Relaxed structures: Li2TaNbO6

Biaxial strain was applied to Li2TaNbO6 in the (0001) plane. Positive strain is tensile. The atoms and the rest of the lattice relaxed, so that the only stress is the imposed one.

Li2TaNbO6 (R3), -2.4% biaxial strain in the (0001) plane, relaxed in PBE (Quantum ESPRESSO):
{"group": "R3", "cell": {"a": 5.062, "c": 14.147}, "sites": [["Li", "3a", 0, 0, 0.2846], ["Li", "3a", 0, 0, 0.781], ["Nb", "3a", 0, 0, 0.4981], ["O", "9b", 0.0406, 0.3445, 0.0635], ["O", "9b", 0.0413, 0.697, 0.5639], ["Ta", "3a", 0, 0, 0.9975]]}

Li2TaNbO6 (R3), -1.2% biaxial strain in the (0001) plane, relaxed in PBE (Quantum ESPRESSO):
{"group": "R3", "cell": {"a": 5.124, "c": 14.043}, "sites": [["Li", "3a", 0, 0, 0.2205], ["Li", "3a", 0, 0, 0.7166], ["Nb", "3a", 0, 0, 0.5016], ["O", "9b", 0.0101, 0.6315, 0.769], ["O", "9b", 0.0102, 0.3776, 0.2695], ["Ta", "3a", 0, 0, 0.0022]]}

Li2TaNbO6 (R3), +1.2% biaxial strain in the (0001) plane, relaxed in PBE (Quantum ESPRESSO):
{"group": "R3", "cell": {"a": 5.249, "c": 13.854}, "sites": [["Li", "3a", 0, 0, 0.2226], ["Li", "3a", 0, 0, 0.718], ["Nb", "3a", 0, 0, 0.501], ["O", "9b", 0.0085, 0.6211, 0.7686], ["O", "9b", 0.0085, 0.386, 0.2691], ["Ta", "3a", 0, 0, 0.0017]]}

Li2TaNbO6 (R3), +2.4% biaxial strain in the (0001) plane, relaxed in PBE (Quantum ESPRESSO):
{"group": "R3", "cell": {"a": 5.311, "c": 13.773}, "sites": [["Li", "3a", 0, 0, 0.2821], ["Li", "3a", 0, 0, 0.7772], ["Nb", "3a", 0, 0, 0.4992], ["O", "9b", 0.0576, 0.3412, 0.0642], ["O", "9b", 0.0593, 0.718, 0.5647], ["Ta", "3a", 0, 0, 0.9985]]}

Li2TaNbO6 (R3), +2.4% biaxial strain in the (0001) plane, other dimensions held, relaxed in PBE (Quantum ESPRESSO):
{"group": "R3", "cell": {"a": 5.311, "c": 13.951}, "sites": [["Li", "3a", 0, 0, 0.2839], ["Li", "3a", 0, 0, 0.7784], ["Nb", "3a", 0, 0, 0.4993], ["O", "9b", 0.0591, 0.3409, 0.0636], ["O", "9b", 0.0611, 0.7203, 0.5642], ["Ta", "3a", 0, 0, 0.9985]]}
